Relaxed structures: Mg2AsBr

In Mg2AsBr, every Br atom was replaced by Cl or I. Each began in the structure of Mg2AsBr, and the atoms and the lattice relaxed within its symmetry.

Mg2AsCl (R3m), unstable to distortion according to a learned potential, relaxed in PBE+D3(BJ) (VASP):
{"group": "R3m", "cell": {"a": 4.355, "c": 18.63}, "sites": [["As", "3a", 0, 0, 0.8633], ["Cl", "3a", 0, 0, 0.3724], ["Mg", "3a", 0, 0, 0.5187], ["Mg", "3a", 0, 0, 0.9957]]}

Mg2AsI (R3m), held on the lattice of Mg2AsBr, relaxed in PBE+D3(BJ) (VASP):
{"group": "R3m", "cell": {"a": 4.365, "c": 20.299}, "sites": [["As", "3a", 0, 0, 0.1397], ["I", "3a", 0, 0, 0.6201], ["Mg", "3a", 0, 0, 0.0195], ["Mg", "3a", 0, 0, 0.4707]]}
